Relaxed structures: C9H11NO3

Hydrostatic pressure was applied to C9H11NO3. The atoms and the lattice relaxed at each pressure.

C9H11NO3 (P1), relaxed in rVV10 (our DFT code):
24
Lattice="-0.5005 0.0742 4.7144 6.4744 -0.001 -0.0013 -0.2649 7.0179 -2.1163" pbc="T T T"
H 1.758 6.793 -1.93
O 5.688 6.839 -1.603
H 4.264 5.944 -1.101
C 3.08 4.387 -0.724
O 3.415 5.712 -0.622
C 1.646 2.554 -0.034
C 1.989 3.908 0.005
H -0.124 6.951 0.14
H 0.815 2.183 0.565
H 1.437 4.606 0.635
H 4.651 2.652 1.013
H 5.906 3.911 1.214
H 4.43 6.578 1.233
H 2.017 6.721 1.189
N -0.046 6.993 1.165
C 5.213 3.251 1.743
C 5.299 6.827 1.862
H 5.771 2.594 2.427
H 3.523 1.519 2.513
O 4.348 4.13 2.484
C 2.965 2.209 3.144
C 3.314 3.563 3.183
C 1.532 0.258 3.883
C 1.883 1.73 3.901

C9H11NO3 (P1), relaxed in LDA (VASP):
24
Lattice="-0.4999 0.0778 4.5999 6.2432 0.0213 -0.0254 -0.2234 6.8359 -2.0523" pbc="T T T"
H 1.758 6.57 -1.85
O 5.493 6.634 -1.523
H 4.218 5.9 -1.061
C 2.999 4.328 -0.684
O 3.343 5.624 -0.583
C 1.584 2.496 -0.003
C 1.925 3.839 0.045
H -0.15 6.755 0.112
H 0.755 2.114 0.604
H 1.38 4.535 0.695
H 4.447 2.609 0.914
H 5.731 3.855 1.076
H 1.991 6.527 1.128
H 4.201 6.369 1.209
N -0.058 6.799 1.151
C 5.039 3.207 1.636
C 5.085 6.636 1.825
H 5.618 2.534 2.302
H 3.426 1.488 2.4
O 4.222 4.07 2.392
C 2.87 2.174 3.05
C 3.213 3.516 3.094
C 1.462 0.236 3.781
C 1.808 1.69 3.809

C9H11NO3 (P1), relaxed in optPBE-vdW (VASP):
24
Lattice="-0.5083 0.0776 4.7611 6.5547 -0.0307 -0.0031 -0.2998 7.0911 -2.1366" pbc="T T T"
H 1.735 6.882 -1.948
O 5.747 6.88 -1.622
H 4.295 5.95 -1.123
C 3.105 4.398 -0.75
O 3.444 5.725 -0.651
C 1.667 2.57 -0.05
C 2.011 3.925 -0.019
H -0.151 7.038 0.169
H 0.836 2.204 0.552
H 1.463 4.626 0.611
H 4.693 2.651 1.044
H 5.931 3.931 1.24
H 1.989 6.798 1.218
N -0.075 7.079 1.192
H 4.48 6.638 1.256
C 5.245 3.264 1.771
C 5.35 6.88 1.887
H 3.536 1.523 2.545
H 5.809 2.62 2.465
O 4.366 4.139 2.503
C 2.978 2.218 3.174
C 3.33 3.572 3.206
C 1.541 0.269 3.929
C 1.896 1.744 3.935

C9H11NO3 (P1), relaxed in r2SCAN+D3(BJ) (our DFT code):
24
Lattice="-0.4926 0.0655 4.7199 6.4718 -0.0235 0.0096 -0.2928 7.0059 -2.135" pbc="T T T"
H 1.709 6.801 -1.936
O 5.685 6.79 -1.606
H 4.263 5.884 -1.117
C 3.079 4.362 -0.737
O 3.422 5.669 -0.646
C 1.659 2.547 -0.028
C 2.004 3.892 0.003
H -0.143 6.95 0.155
H 0.842 2.181 0.58
H 1.47 4.587 0.638
H 4.59 2.629 1.004
H 5.849 3.867 1.191
H 1.986 6.701 1.208
N -0.063 6.983 1.169
H 4.425 6.551 1.251
C 5.16 3.219 1.724
C 5.292 6.788 1.877
H 5.716 2.56 2.397
H 3.497 1.498 2.509
O 4.317 4.091 2.466
C 2.952 2.187 3.141
C 3.302 3.531 3.171
C 1.531 0.255 3.904
C 1.887 1.717 3.91

C9H11NO3 (P1), relaxed in HSE06+D3(BJ) (our DFT code):
24
Lattice="-0.5104 0.0025 4.7409 6.4818 -0.1031 -0.0126 -0.3722 7.1605 -2.248" pbc="T T T"
H 1.658 6.995 -2.077
O 5.636 6.837 -1.734
H 4.198 5.926 -1.239
C 3.037 4.402 -0.838
O 3.352 5.712 -0.786
C 1.625 2.593 -0.109
C 1.957 3.938 -0.107
H -0.261 7.062 0.067
H 0.798 2.24 0.492
H 1.399 4.645 0.492
H 4.562 2.597 0.971
H 1.879 6.834 1.076
N -0.166 7.091 1.079
H 5.849 3.794 1.212
H 4.348 6.539 1.157
C 5.126 3.16 1.717
C 5.217 6.786 1.776
H 5.652 2.475 2.385
O 4.293 4.033 2.445
H 3.488 1.455 2.525
C 2.923 2.153 3.129
C 3.267 3.496 3.135
C 1.507 0.227 3.895
C 1.85 1.69 3.884

C9H11NO3 (P1), relaxed in optB88-vdW (SIESTA):
24
Lattice="-0.4969 0.1457 4.6904 6.4502 0.0539 0.0002 -0.2049 6.9342 -1.9916" pbc="T T T"
H 1.788 6.626 -1.79
O 5.706 6.795 -1.451
H 4.335 5.949 -0.98
C 3.123 4.383 -0.62
O 3.478 5.706 -0.486
C 1.672 2.511 0.072
C 2.032 3.883 0.143
H -0.098 6.926 0.213
H 0.841 2.116 0.704
H 1.508 4.573 0.846
H 4.677 2.652 1.056
H 5.857 4.043 1.103
H 4.402 6.622 1.337
H 2.072 6.658 1.261
N -0.011 6.977 1.257
C 5.232 3.359 1.734
C 5.302 6.869 1.971
H 3.511 1.573 2.438
H 5.886 2.785 2.452
O 4.341 4.229 2.461
C 2.972 2.262 3.13
C 3.336 3.635 3.195
C 1.518 0.284 3.863
C 1.894 1.764 3.921

C9H11NO3 (P1), at 1 GPa, relaxed in rVV10 (our DFT code):
24
Lattice="-0.4702 0.1854 4.5843 6.4905 0.1006 0.0389 -0.1751 6.7436 -1.8793" pbc="T T T"
H 1.797 6.457 -1.647
O 5.755 6.716 -1.359
H 4.355 5.848 -0.869
C 3.139 4.301 -0.544
O 3.511 5.607 -0.382
C 1.655 2.48 0.057
C 2.021 3.825 0.142
H 0.033 6.736 0.251
H 0.807 2.106 0.626
H 1.473 4.511 0.786
H 4.758 2.677 1.088
H 5.98 3.971 1.245
H 4.57 6.529 1.339
N 0.088 6.795 1.278
H 2.146 6.498 1.373
C 5.316 3.303 1.799
C 5.427 6.777 1.981
H 3.576 1.576 2.485
H 5.902 2.673 2.484
O 4.445 4.171 2.544
C 3.024 2.256 3.13
C 3.395 3.6 3.213
C 1.556 0.312 3.805
C 1.924 1.777 3.856

C9H11NO3 (P1), at 1 GPa, relaxed in optPBE-vdW (VASP):
24
Lattice="-0.4772 0.185 4.6134 6.5644 0.0655 0.0383 -0.2143 6.8145 -1.8985" pbc="T T T"
H 1.768 6.536 -1.662
O 5.796 6.749 -1.379
H 4.374 5.856 -0.895
C 3.157 4.31 -0.569
O 3.527 5.621 -0.415
C 1.673 2.492 0.047
C 2.038 3.839 0.122
H 0.003 6.818 0.264
H 0.825 2.123 0.62
H 1.491 4.528 0.764
H 4.796 2.666 1.112
H 6 3.98 1.256
H 4.609 6.582 1.341
N 0.055 6.874 1.289
H 2.113 6.567 1.388
C 5.344 3.307 1.816
C 5.465 6.82 1.988
H 3.59 1.572 2.509
H 5.938 2.695 2.511
O 4.46 4.173 2.55
C 3.037 2.257 3.15
C 3.408 3.603 3.225
C 1.564 0.317 3.836
C 1.936 1.783 3.88

C9H11NO3 (P1), at 1 GPa, relaxed in r2SCAN+D3(BJ) (our DFT code):
24
Lattice="-0.4508 0.1987 4.559 6.5023 0.092 0.068 -0.192 6.689 -1.8496" pbc="T T T"
H 1.753 6.402 -1.596
O 5.765 6.644 -1.307
H 4.365 5.774 -0.836
C 3.146 4.261 -0.518
O 3.528 5.548 -0.359
C 1.669 2.457 0.086
C 2.039 3.791 0.172
H 0.05 6.705 0.283
H 0.829 2.087 0.659
H 1.507 4.472 0.823
H 4.744 2.658 1.104
H 5.955 3.944 1.244
N 0.1 6.759 1.3
H 2.141 6.446 1.425
H 4.605 6.503 1.375
C 5.298 3.286 1.804
C 5.456 6.734 2.021
H 3.573 1.567 2.482
H 5.885 2.666 2.485
O 4.437 4.144 2.538
C 3.034 2.244 3.129
C 3.405 3.579 3.209
C 1.568 0.318 3.807
C 1.944 1.772 3.859

C9H11NO3 (P1), at 1 GPa, relaxed in HSE06+D3(BJ) (our DFT code):
24
Lattice="-0.4636 0.1486 4.5804 6.4838 0.0305 0.0496 -0.2515 6.8133 -1.9428" pbc="T T T"
H 1.728 6.54 -1.733
O 5.701 6.689 -1.405
H 4.295 5.812 -0.926
C 3.103 4.291 -0.593
O 3.454 5.584 -0.466
C 1.64 2.485 0.027
C 1.999 3.82 0.095
H -0.062 6.802 0.212
H 0.797 2.122 0.595
H 1.45 4.507 0.722
H 4.702 2.635 1.083
N 0.008 6.851 1.227
H 5.933 3.895 1.253
H 4.507 6.509 1.315
H 2.045 6.56 1.282
C 5.255 3.246 1.797
C 5.365 6.743 1.949
H 3.558 1.538 2.49
H 5.828 2.608 2.473
O 4.405 4.102 2.524
C 3.003 2.219 3.12
C 3.368 3.552 3.186
C 1.544 0.294 3.788
C 1.911 1.747 3.838

C9H11NO3 (P1), at 1 GPa, relaxed in optB88-vdW (SIESTA) (doubtful: it relaxed to a cell whose proportions differ from the given one's by over 8%):
24
Lattice="-0.4136 0.3555 4.401 6.7414 0.1054 0.1467 -0.2069 6.5444 -1.5513" pbc="T T T"
H 1.699 6.097 -1.235
O 5.917 6.559 -0.96
H 4.537 5.753 -0.551
C 3.276 4.21 -0.275
O 3.663 5.514 -0.084
C 1.693 2.388 0.23
C 2.103 3.739 0.372
H 0.11 6.646 0.381
H 0.791 2.022 0.77
H 1.545 4.428 1.047
H 6.155 4.055 1.238
H 5.036 2.619 1.291
N 0.146 6.731 1.427
H 4.826 6.553 1.501
H 2.215 6.353 1.613
C 5.58 3.376 1.92
C 5.689 6.775 2.188
H 3.749 1.617 2.486
H 6.283 2.865 2.638
O 4.682 4.239 2.647
C 3.197 2.31 3.159
C 3.606 3.664 3.287
C 1.623 0.377 3.709
C 2.037 1.841 3.839

C9H11NO3 (P1), at 2 GPa, relaxed in LDA (VASP):
24
Lattice="-0.4605 0.2465 4.4223 6.2691 0.1703 0.0311 -0.0769 6.4326 -1.7041" pbc="T T T"
H 1.805 6.088 -1.431
O 5.612 6.465 -1.183
H 4.359 5.748 -0.733
C 3.094 4.193 -0.421
O 3.493 5.461 -0.237
C 1.602 2.384 0.129
C 1.98 3.712 0.248
H 0.094 6.443 0.274
H 0.749 1.996 0.695
H 1.443 4.388 0.923
H 4.635 2.64 1.043
H 5.846 3.956 1.143
N 0.155 6.515 1.317
H 2.197 6.195 1.431
H 4.421 6.305 1.362
C 5.202 3.291 1.737
C 5.288 6.573 1.995
H 3.496 1.575 2.359
H 5.828 2.675 2.414
O 4.36 4.133 2.486
C 2.955 2.244 3.036
C 3.33 3.571 3.147
C 1.492 0.322 3.679
C 1.866 1.762 3.753
